Computed properties of Zn3PrBi2 (P-3m1)

Zn3PrBi2 was modelled from Li3PrBi2 (P-3m1) by replacing Li by Zn.

How was it computed?
VASP relaxed the cell in PBEsol, with PBE PAW potentials (Zn, Pr, Bi_d), a 520 eV cutoff, Gaussian smearing of 0.1 eV. That geometry also served for PBEsol+SOC (VASP). A copy was also relaxed with the machine-learned potential MACE-MPA-0.

Computing times, on virtual CPUs of a shared Intel Xeon server
Method | k-points | One run
PBEsol (VASP) | 9×9×5 | 3.1 min on 4 CPUs
PBEsol+SOC (VASP) | 9×9×5 | 4.1 min on 8 CPUs
TASK (VASP) | 9×9×5 | 53 min on 6 CPUs
MACE-MPA-0 | n/a | under 1 s on 1 CPU
One run is the wall time to compute the 6-atom cell from scratch, at fixed geometry with those k-points, plus any analysis of its bands, orbitals and charges, which differs between methods.

PBEsol: Without U the 4f levels lie too near the Fermi level. PBEsol+SOC: Without U the 4f levels lie too near the Fermi level; the spins' axis needn't be the easy one; such a functional's orbital moments tend to be too small, by 30 to 50% in metallic Fe and Co and several times over in CoO; the orbital moments and any gap depend on which of an open shell's states the run finds, which needn't be the lowest. The spins were started parallel, and another order may lie lower.

Where are the atoms?
{"space_group": "P-3m1 (No. 164)", "abc_angstrom": [4.921, 4.921, 6.412], "angles": [90, 90, 120], "sites": [["Zn", "1a", 0, 0, 0], ["Zn", "2d", 0.3333, 0.6667, 0.257], ["Pr", "1b", 0, 0, 0.5], ["Bi", "2d", 0.6667, 0.3333, 0.2061]]}

What does the calculation predict?
Method | Formation energy (eV/atom) | Spin moment per atom (μB) | Volume per atom (Å³) | Bulk modulus (GPa)
PBEsol | −0.186 | 0.41 | 22.41 | n/a
PBEsol+SOC | n/a | 0.40 | n/a | n/a
MACE-MPA-0 | −0.213 | n/a | 24.29 | 50

It has no band gap in PBEsol, and the states at the Fermi level are mainly Pr f.

What is known of its stability?
At 0 K, MACE-MPA-0 finds no imaginary vibration in a supercell of 48 atoms.